Relaxed structures: TiVMo2N4

Films of TiVMo2N4 with (11-20) faces were cut to different thicknesses. Each has the bulk's composition, and bare surfaces. The in-plane lattice was held at the bulk's, and all atoms relaxed.

TiVMo2N4 (P-6m2), relaxed in r2SCAN:
{"group": "P-6m2", "cell": {"a": 2.815, "c": 11.08}, "sites": [["Mo", "2g", 0, 0, 0.2523], ["N", "2h", "1/3", "2/3", 0.1242], ["N", "2i", "2/3", "1/3", 0.3853], ["Ti", "1a", 0, 0, 0], ["V", "1b", 0, 0, 0.5]]}

TiVMo2N4 (P-6m2), relaxed in PBEsol:
{"group": "P-6m2", "cell": {"a": 2.796, "c": 11.023}, "sites": [["Mo", "2g", 0, 0, 0.2524], ["N", "2h", "1/3", "2/3", 0.1246], ["N", "2i", "2/3", "1/3", 0.3852], ["Ti", "1a", 0, 0, 0], ["V", "1b", 0, 0, 0.5]]}

TiVMo2N4 (P-6m2), relaxed in r2SCAN+SOC:
{"group": "P-6m2", "cell": {"a": 2.815, "c": 11.08}, "sites": [["Mo", "2g", 0, 0, 0.2523], ["N", "2h", "1/3", "2/3", 0.1242], ["N", "2i", "2/3", "1/3", 0.3853], ["Ti", "1a", 0, 0, 0], ["V", "1b", 0, 0, 0.5]]}

The (11-20) surface of TiVMo2N4 (P-6m2), 4.2 Å film, relaxed in r2SCAN:
24
Lattice="11.0794 0 0 0 4.8751 0 0 0 15.7962" pbc="T T F"
N 1.419 0.893 6.542
N 9.66 0.893 6.542
Ti 0 2.168 6.504
N 4.108 4.003 6.512
N 6.972 4.003 6.512
Mo 2.799 2.439 6.668
Mo 8.28 2.439 6.668
V 5.54 2.778 6.714
Ti 0 0.008 7.898
N 4.213 1.613 7.898
N 6.866 1.613 7.898
N 1.33 3.224 7.898
N 9.749 3.224 7.898
V 5.54 4.762 7.898
Mo 2.792 4.85 7.898
Mo 8.287 4.85 7.898
Mo 2.799 2.439 9.128
Mo 8.28 2.439 9.128
V 5.54 2.778 9.082
N 1.419 0.893 9.255
N 9.66 0.893 9.255
Ti 0 2.168 9.292
N 4.108 4.003 9.284
N 6.972 4.003 9.284

The (11-20) surface of TiVMo2N4 (P-6m2), 4.2 Å film, relaxed in PBEsol:
24
Lattice="11.0227 0 0 0 4.8432 0 0 0 15.7962" pbc="T T F"
Ti 0 2.197 6.51
N 1.407 0.894 6.559
N 9.616 0.894 6.559
N 4.123 3.97 6.571
N 6.9 3.97 6.571
Mo 2.794 2.402 6.659
Mo 8.229 2.402 6.659
V 5.511 2.694 6.704
Ti 0 0.014 7.898
Mo 2.778 0.005 7.898
Mo 8.245 0.005 7.898
N 4.213 1.595 7.898
N 6.81 1.595 7.898
N 1.34 3.203 7.898
N 9.682 3.203 7.898
V 5.511 4.81 7.898
Mo 2.794 2.402 9.137
Mo 8.229 2.402 9.137
V 5.511 2.694 9.092
N 1.407 0.894 9.237
N 9.616 0.894 9.237
N 4.123 3.97 9.225
N 6.9 3.97 9.225
Ti 0 2.197 9.286

The (11-20) surface of TiVMo2N4 (P-6m2), 4.2 Å film, relaxed in r2SCAN+SOC:
24
Lattice="11.0795 0 0 0 4.8754 0 0 0 15.7962" pbc="T T F"
N 1.419 0.893 6.542
N 9.661 0.893 6.542
Ti 0 2.168 6.503
N 4.108 4.003 6.512
N 6.971 4.003 6.512
Mo 2.799 2.441 6.668
Mo 8.281 2.441 6.668
V 5.54 2.777 6.714
Ti 0 0.008 7.898
N 4.212 1.612 7.898
N 6.867 1.612 7.898
N 1.329 3.224 7.898
N 9.75 3.224 7.898
Mo 2.792 4.848 7.898
V 5.54 4.763 7.898
Mo 8.287 4.848 7.898
Mo 2.799 2.441 9.129
Mo 8.281 2.441 9.129
V 5.54 2.777 9.082
N 1.419 0.893 9.254
N 9.661 0.893 9.254
Ti 0 2.168 9.293
N 4.108 4.003 9.284
N 6.971 4.003 9.284

The (11-20) surface of TiVMo2N4 (P-6m2), 5.6 Å film, relaxed in r2SCAN:
32
Lattice="11.0794 0 0 0 4.8751 0 0 0 17.1943" pbc="T T F"
N 1.433 0.911 6.537
N 9.647 0.911 6.537
Ti 0 2.219 6.5
N 4.162 3.982 6.592
N 6.918 3.982 6.592
V 5.54 2.712 6.704
Mo 2.812 2.386 6.793
Mo 8.267 2.386 6.793
Ti 0 0.016 7.842
N 1.297 3.283 7.785
N 9.782 3.283 7.785
Mo 2.794 4.869 7.812
Mo 8.285 4.869 7.812
V 5.54 0.011 7.889
N 4.305 1.59 7.855
N 6.775 1.59 7.855
V 5.54 2.449 9.305
N 4.305 4.027 9.34
N 6.775 4.027 9.34
N 1.297 0.845 9.409
N 9.782 0.845 9.409
Mo 2.794 2.432 9.383
Mo 8.285 2.432 9.383
Ti 0 2.454 9.352
Mo 2.812 4.824 10.402
Mo 8.267 4.824 10.402
V 5.54 0.275 10.491
N 4.162 1.544 10.602
N 6.918 1.544 10.602
N 1.433 3.349 10.657
N 9.647 3.349 10.657
Ti 0 4.657 10.694

The (11-20) surface of TiVMo2N4 (P-6m2), 5.6 Å film, relaxed in PBEsol:
32
Lattice="11.0227 0 0 0 4.8432 0 0 0 17.1943" pbc="T T F"
Ti 0 2.243 6.511
N 1.416 0.913 6.565
N 9.607 0.913 6.565
N 4.144 3.953 6.609
N 6.879 3.953 6.609
V 5.511 2.659 6.712
Mo 2.799 2.381 6.773
Mo 8.224 2.381 6.773
Ti 0 0.012 7.826
N 1.302 3.253 7.815
N 9.721 3.253 7.815
Mo 2.775 4.842 7.825
Mo 8.248 4.842 7.825
N 4.27 1.575 7.866
N 6.753 1.575 7.866
V 5.511 4.841 7.881
V 5.511 2.42 9.313
N 4.27 3.996 9.328
N 6.753 3.996 9.328
N 1.302 0.831 9.38
N 9.721 0.831 9.38
Ti 0 2.433 9.368
Mo 2.775 2.421 9.369
Mo 8.248 2.421 9.369
Mo 2.799 4.802 10.421
Mo 8.224 4.802 10.421
V 5.511 0.238 10.482
N 4.144 1.532 10.586
N 6.879 1.532 10.586
N 1.416 3.334 10.629
N 9.607 3.334 10.629
Ti 0 4.665 10.683

The (11-20) surface of TiVMo2N4 (P-6m2), 5.6 Å film, relaxed in r2SCAN+SOC:
32
Lattice="11.0795 0 0 0 4.8754 0 0 0 17.1943" pbc="T T F"
N 1.433 0.911 6.538
N 9.647 0.911 6.538
Ti 0 2.219 6.5
N 4.162 3.982 6.592
N 6.918 3.982 6.592
V 5.54 2.712 6.704
Mo 2.812 2.387 6.793
Mo 8.268 2.387 6.793
Ti 0 0.017 7.842
N 1.297 3.283 7.785
N 9.783 3.283 7.785
Mo 2.794 4.869 7.812
Mo 8.286 4.869 7.812
V 5.54 0.011 7.889
N 4.305 1.589 7.854
N 6.775 1.589 7.854
V 5.54 2.449 9.305
N 4.305 4.027 9.34
N 6.775 4.027 9.34
N 1.297 0.846 9.409
N 9.783 0.846 9.409
Mo 2.794 2.432 9.383
Mo 8.286 2.432 9.383
Ti 0 2.454 9.352
Mo 2.812 4.825 10.402
Mo 8.268 4.825 10.402
V 5.54 0.274 10.49
N 4.162 1.544 10.603
N 6.918 1.544 10.603
N 1.433 3.349 10.657
N 9.647 3.349 10.657
Ti 0 4.657 10.694

The (11-20) surface of TiVMo2N4 (P-6m2), 7.0 Å film, relaxed in r2SCAN:
40
Lattice="11.0794 0 0 0 4.8751 0 0 0 18.5923" pbc="T T F"
N 1.42 0.899 6.483
N 9.659 0.899 6.483
Ti 0 2.213 6.48
N 4.157 3.973 6.611
N 6.922 3.973 6.611
Mo 2.835 2.339 6.686
Mo 8.244 2.339 6.686
V 5.54 2.694 6.689
Ti 0 0.025 7.84
Mo 2.797 0.07 7.798
Mo 8.283 0.07 7.798
N 1.381 3.268 7.798
N 9.699 3.268 7.798
N 4.291 1.627 7.889
N 6.788 1.627 7.889
V 5.54 4.852 7.908
N 1.343 0.801 9.296
N 9.737 0.801 9.296
Ti 0 2.435 9.296
Mo 2.775 2.378 9.296
Mo 8.304 2.378 9.296
V 5.54 2.504 9.296
N 4.257 4.09 9.296
N 6.823 4.09 9.296
N 4.291 1.627 10.704
N 6.788 1.627 10.704
V 5.54 4.852 10.685
Ti 0 0.025 10.753
Mo 2.797 0.07 10.795
Mo 8.283 0.07 10.795
N 1.381 3.268 10.794
N 9.699 3.268 10.794
Mo 2.835 2.339 11.907
Mo 8.244 2.339 11.907
V 5.54 2.694 11.903
N 4.157 3.973 11.981
N 6.922 3.973 11.981
N 1.42 0.899 12.109
N 9.659 0.899 12.109
Ti 0 2.213 12.112

The (11-20) surface of TiVMo2N4 (P-6m2), 7.0 Å film, relaxed in PBEsol:
40
Lattice="11.0227 0 0 0 4.8432 0 0 0 18.5923" pbc="T T F"
N 1.413 0.899 6.523
N 9.61 0.899 6.523
Ti 0 2.218 6.487
N 4.149 3.942 6.626
N 6.873 3.942 6.626
Mo 2.811 2.353 6.698
Mo 8.212 2.353 6.698
V 5.511 2.643 6.698
Ti 0 0.025 7.835
Mo 2.781 0.046 7.824
Mo 8.242 0.046 7.824
N 1.362 3.243 7.825
N 9.66 3.243 7.825
N 4.254 1.608 7.901
N 6.769 1.608 7.901
V 5.511 4.824 7.903
N 1.338 0.803 9.296
N 9.685 0.803 9.296
Ti 0 2.414 9.296
Mo 2.763 2.392 9.296
Mo 8.259 2.392 9.296
V 5.511 2.475 9.296
N 4.235 4.056 9.296
N 6.788 4.056 9.296
N 4.254 1.608 10.691
N 6.769 1.608 10.691
V 5.511 4.824 10.69
Ti 0 0.025 10.757
Mo 2.781 0.046 10.768
Mo 8.242 0.046 10.768
N 1.362 3.243 10.768
N 9.66 3.243 10.768
Mo 2.811 2.353 11.894
Mo 8.212 2.353 11.894
V 5.511 2.643 11.895
N 4.149 3.942 11.967
N 6.873 3.942 11.967
N 1.413 0.899 12.069
N 9.61 0.899 12.069
Ti 0 2.218 12.106

The (11-20) surface of TiVMo2N4 (P-6m2), 7.0 Å film, relaxed in r2SCAN+SOC:
40
Lattice="11.0795 0 0 0 4.8754 0 0 0 18.5923" pbc="T T F"
N 1.42 0.9 6.483
N 9.66 0.9 6.483
Ti 0 2.212 6.481
N 4.157 3.973 6.61
N 6.922 3.973 6.61
Mo 2.835 2.339 6.686
Mo 8.244 2.339 6.686
V 5.54 2.695 6.689
Ti 0 0.025 7.84
Mo 2.796 0.07 7.797
Mo 8.283 0.07 7.797
N 1.38 3.268 7.798
N 9.699 3.268 7.798
N 4.292 1.627 7.888
N 6.788 1.627 7.888
V 5.54 4.852 7.907
N 1.343 0.801 9.296
N 9.737 0.801 9.296
Ti 0 2.436 9.296
Mo 2.776 2.378 9.296
Mo 8.304 2.378 9.296
V 5.54 2.504 9.296
N 4.257 4.091 9.296
N 6.823 4.091 9.296
N 4.292 1.627 10.704
N 6.788 1.627 10.704
V 5.54 4.852 10.685
Ti 0 0.025 10.752
Mo 2.796 0.07 10.795
Mo 8.283 0.07 10.795
N 1.38 3.268 10.795
N 9.699 3.268 10.795
Mo 2.835 2.339 11.907
Mo 8.244 2.339 11.907
V 5.54 2.695 11.903
N 4.157 3.973 11.982
N 6.922 3.973 11.982
N 1.42 0.9 12.109
N 9.66 0.9 12.109
Ti 0 2.212 12.112
